Relaxed structures: Pb3O4

Films of Pb3O4 with (100) faces were cut to different thicknesses. Each has the bulk's composition, and bare surfaces. The in-plane lattice was held at the bulk's, and all atoms relaxed.

The (100) surface of Pb3O4 (Pbam), 6.8 Å film, relaxed in HSE06:
14
Lattice="9.945 0 0 0 3.4388 0 0 0 18.6227" pbc="T T F"
O 1.866 0 6.548
O 8.995 1.719 6.628
Pb 9.935 0 7.519
Pb 2.961 1.719 7.46
Pb 6.934 1.719 7.716
O 1.013 1.719 8.639
O 8.077 0 8.676
O 3.105 0 9.946
O 5.985 1.719 9.984
Pb 1.961 1.719 10.906
Pb 4.962 0 11.104
Pb 7.933 1.719 11.163
O 4.023 1.719 11.995
O 6.838 0 12.075

The (100) surface of Pb3O4 (Pbam), 6.8 Å film, relaxed in PBEsol:
14
Lattice="9.9317 0 0 0 3.4452 0 0 0 18.6227" pbc="T T F"
O 1.923 0 6.64
O 8.996 1.723 6.62
Pb 0.003 0 7.563
Pb 2.995 1.723 7.624
Pb 6.897 1.723 7.642
O 8.008 0 8.679
O 0.972 1.723 8.739
O 3.042 0 9.944
O 5.938 1.723 9.883
Pb 1.931 1.723 10.981
Pb 7.961 1.723 10.999
Pb 4.969 0 11.06
O 6.889 0 11.983
O 4.03 1.723 12.003

The (100) surface of Pb3O4 (Pbam), 6.8 Å film, relaxed in r2SCAN:
14
Lattice="9.9471 0 0 0 3.4494 0 0 0 18.6227" pbc="T T F"
O 1.905 0 6.62
O 9.014 1.725 6.626
Pb 9.946 0 7.556
Pb 2.989 1.725 7.573
Pb 6.915 1.725 7.65
O 8.031 0 8.669
O 0.988 1.725 8.717
O 5.962 1.725 9.906
O 3.058 0 9.953
Pb 1.941 1.725 10.972
Pb 7.963 1.725 11.05
Pb 4.972 0 11.066
O 6.879 0 12.003
O 4.041 1.725 11.997

The (100) surface of Pb3O4 (Pbam), 10.2 Å film, relaxed in HSE06:
21
Lattice="9.945 0 0 0 3.4388 0 0 0 22.0214" pbc="T T F"
O 1.837 0 6.441
O 8.952 1.719 6.536
Pb 9.904 0 7.415
Pb 2.929 1.719 7.353
Pb 6.914 1.719 7.673
O 0.99 1.719 8.528
O 8.059 0 8.594
O 3.127 0 9.921
O 5.909 1.719 9.964
Pb 1.906 1.719 10.84
Pb 4.973 0 11.011
Pb 8.039 1.719 11.181
O 6.818 0 12.101
O 4.036 1.719 12.057
O 1.886 0 13.427
O 8.955 1.719 13.494
Pb 3.031 1.719 14.348
Pb 0.041 0 14.606
Pb 7.016 1.719 14.668
O 0.993 1.719 15.485
O 8.108 0 15.581

The (100) surface of Pb3O4 (Pbam), 10.2 Å film, relaxed in PBEsol:
21
Lattice="9.9317 0 0 0 3.4452 0 0 0 22.0214" pbc="T T F"
O 1.898 0 6.631
O 8.948 1.723 6.592
Pb 9.9 0 7.531
Pb 2.957 1.723 7.635
Pb 6.867 1.723 7.634
O 7.967 0 8.655
O 0.918 1.723 8.714
O 5.868 1.723 9.905
O 3.062 0 9.978
Pb 4.966 0 11.011
Pb 1.866 1.723 11.025
Pb 8.066 1.723 10.996
O 6.87 0 12.043
O 4.064 1.723 12.116
O 9.014 1.723 13.308
O 1.965 0 13.367
Pb 3.065 1.723 14.388
Pb 6.975 1.723 14.386
Pb 0.032 0 14.49
O 8.034 0 15.39
O 0.984 1.723 15.429

The (100) surface of Pb3O4 (Pbam), 10.2 Å film, relaxed in r2SCAN:
21
Lattice="9.9471 0 0 0 3.4494 0 0 0 22.0214" pbc="T T F"
O 1.874 0 6.563
O 8.961 1.725 6.569
Pb 9.907 0 7.489
Pb 2.949 1.725 7.527
Pb 6.883 1.725 7.633
O 7.996 0 8.62
O 0.947 1.725 8.647
O 5.885 1.725 9.92
O 3.081 0 9.966
Pb 4.974 0 11.011
Pb 1.877 1.725 10.962
Pb 8.07 1.725 11.059
O 6.866 0 12.056
O 4.062 1.725 12.102
O 1.951 0 13.401
O 9 1.725 13.374
Pb 3.064 1.725 14.389
Pb 0.04 0 14.532
Pb 6.998 1.725 14.494
O 8.073 0 15.458
O 0.986 1.725 15.453

The (100) surface of Pb3O4 (Pbam), 13.6 Å film, relaxed in HSE06:
28
Lattice="9.945 0 0 0 3.4388 0 0 0 25.4201" pbc="T T F"
O 1.854 0 6.371
O 8.973 1.719 6.463
Pb 9.921 0 7.344
Pb 2.947 1.719 7.282
Pb 6.933 1.719 7.596
O 8.077 0 8.522
O 1.007 1.719 8.458
O 3.133 0 9.837
O 5.927 1.719 9.879
Pb 1.918 1.719 10.762
Pb 4.983 0 10.922
Pb 8.041 1.719 11.118
O 6.828 0 12.01
O 4.046 1.719 11.966
O 1.856 0 13.41
O 9.019 1.719 13.454
Pb 3.068 1.719 14.302
Pb 0.011 0 14.498
Pb 6.89 1.719 14.659
O 0.954 1.719 15.541
O 8.106 0 15.583
O 3.104 0 16.898
O 5.98 1.719 16.963
Pb 1.96 1.719 17.824
Pb 4.949 0 18.076
Pb 7.919 1.719 18.138
O 6.827 0 19.049
O 4.001 1.719 18.957

The (100) surface of Pb3O4 (Pbam), 13.6 Å film, relaxed in PBEsol:
28
Lattice="9.9317 0 0 0 3.4452 0 0 0 25.4201" pbc="T T F"
O 1.919 0 6.637
O 8.972 1.723 6.59
Pb 9.921 0 7.535
Pb 2.975 1.723 7.644
Pb 6.889 1.723 7.616
O 7.983 0 8.65
O 0.933 1.723 8.72
O 5.895 1.723 9.884
O 3.072 0 9.969
Pb 4.983 0 10.986
Pb 1.888 1.723 11.037
Pb 8.074 1.723 10.981
O 6.889 0 12.019
O 4.094 1.723 12.095
O 9.06 1.723 13.325
O 1.923 0 13.401
Pb 0.017 0 14.434
Pb 3.108 1.723 14.439
Pb 6.854 1.723 14.383
O 8.038 0 15.451
O 0.929 1.723 15.536
O 5.899 1.723 16.7
O 3.017 0 16.771
Pb 1.923 1.723 17.805
Pb 7.941 1.723 17.776
Pb 4.955 0 17.885
O 6.885 0 18.783
O 4.007 1.723 18.83

The (100) surface of Pb3O4 (Pbam), 13.6 Å film, relaxed in r2SCAN:
28
Lattice="9.9471 0 0 0 3.4494 0 0 0 25.4201" pbc="T T F"
O 1.895 0 6.531
O 8.986 1.725 6.534
Pb 9.928 0 7.458
Pb 2.97 1.725 7.495
Pb 6.907 1.725 7.589
O 8.017 0 8.585
O 0.967 1.725 8.617
O 3.093 0 9.919
O 5.911 1.725 9.869
Pb 1.896 1.725 10.928
Pb 4.99 0 10.955
Pb 8.078 1.725 11.028
O 6.883 0 12
O 4.083 1.725 12.044
O 1.909 0 13.42
O 9.056 1.725 13.376
Pb 3.105 1.725 14.393
Pb 0.017 0 14.465
Pb 6.87 1.725 14.492
O 8.066 0 15.501
O 0.938 1.725 15.551
O 3.043 0 16.835
O 5.94 1.725 16.803
Pb 1.933 1.725 17.831
Pb 7.943 1.725 17.925
Pb 4.955 0 17.962
O 6.868 0 18.889
O 4.012 1.725 18.886

The (100) surface of Pb3O4 (Pbam), 17.0 Å film, relaxed in HSE06:
35
Lattice="9.945 0 0 0 3.4388 0 0 0 28.8189" pbc="T T F"
O 1.827 0 6.314
O 8.947 1.719 6.401
Pb 2.918 1.719 7.226
Pb 9.893 0 7.284
Pb 6.904 1.719 7.526
O 0.977 1.719 8.399
O 8.045 0 8.455
O 3.106 0 9.776
O 5.897 1.719 9.809
Pb 1.892 1.719 10.703
Pb 4.959 0 10.855
Pb 8.015 1.719 11.041
O 6.805 0 11.938
O 4.025 1.719 11.902
O 1.85 0 13.329
O 9.003 1.719 13.368
Pb 3.058 1.719 14.227
Pb 0 0 14.409
Pb 6.887 1.719 14.592
O 8.095 0 15.49
O 0.942 1.719 15.451
O 3.14 0 16.881
O 5.92 1.719 16.917
Pb 1.93 1.719 17.778
Pb 4.986 0 17.964
Pb 8.053 1.719 18.116
O 6.839 0 19.043
O 4.048 1.719 19.01
O 1.9 0 20.364
O 8.968 1.719 20.42
Pb 3.041 1.719 21.293
Pb 0.052 0 21.535
Pb 7.027 1.719 21.592
O 0.998 1.719 22.418
O 8.118 0 22.505

The (100) surface of Pb3O4 (Pbam), 17.0 Å film, relaxed in PBEsol:
35
Lattice="9.9317 0 0 0 3.4452 0 0 0 28.8189" pbc="T T F"
O 1.901 0 6.636
O 8.953 1.723 6.587
Pb 9.903 0 7.533
Pb 2.956 1.723 7.645
Pb 6.869 1.723 7.609
O 7.962 0 8.644
O 0.912 1.723 8.718
O 5.875 1.723 9.88
O 3.055 0 9.969
Pb 4.965 0 10.987
Pb 1.874 1.723 11.04
Pb 8.055 1.723 10.966
O 6.873 0 12.017
O 4.079 1.723 12.096
O 9.031 1.723 13.305
O 1.912 0 13.391
Pb 0 0 14.409
Pb 3.086 1.723 14.449
Pb 6.846 1.723 14.369
O 8.02 0 15.428
O 0.9 1.723 15.513
O 5.853 1.723 16.723
O 3.059 0 16.802
Pb 4.967 0 17.832
Pb 8.058 1.723 17.778
Pb 1.877 1.723 17.853
O 6.876 0 18.85
O 4.057 1.723 18.939
O 9.02 1.723 20.1
O 1.97 0 20.175
Pb 3.063 1.723 21.21
Pb 6.976 1.723 21.174
Pb 0.029 0 21.286
O 8.031 0 22.183
O 0.979 1.723 22.232

The (100) surface of Pb3O4 (Pbam), 17.0 Å film, relaxed in r2SCAN:
35
Lattice="9.9471 0 0 0 3.4494 0 0 0 28.8189" pbc="T T F"
O 1.871 0 6.49
O 8.962 1.725 6.494
Pb 9.905 0 7.418
Pb 2.946 1.725 7.454
Pb 6.883 1.725 7.55
O 7.993 0 8.545
O 0.944 1.725 8.576
O 5.887 1.725 9.832
O 3.071 0 9.881
Pb 4.967 0 10.919
Pb 1.874 1.725 10.889
Pb 8.053 1.725 10.986
O 6.858 0 11.966
O 4.059 1.725 12.008
O 9.027 1.725 13.328
O 1.897 0 13.371
Pb 0 0 14.409
Pb 3.086 1.725 14.353
Pb 6.861 1.725 14.465
O 8.05 0 15.448
O 0.92 1.725 15.491
O 5.888 1.725 16.811
O 3.089 0 16.853
Pb 1.895 1.725 17.833
Pb 4.98 0 17.9
Pb 8.073 1.725 17.93
O 6.876 0 18.938
O 4.06 1.725 18.987
O 9.004 1.725 20.243
O 1.955 0 20.274
Pb 3.064 1.725 21.269
Pb 0.042 0 21.401
Pb 7.001 1.725 21.365
O 8.077 0 22.329
O 0.986 1.725 22.325
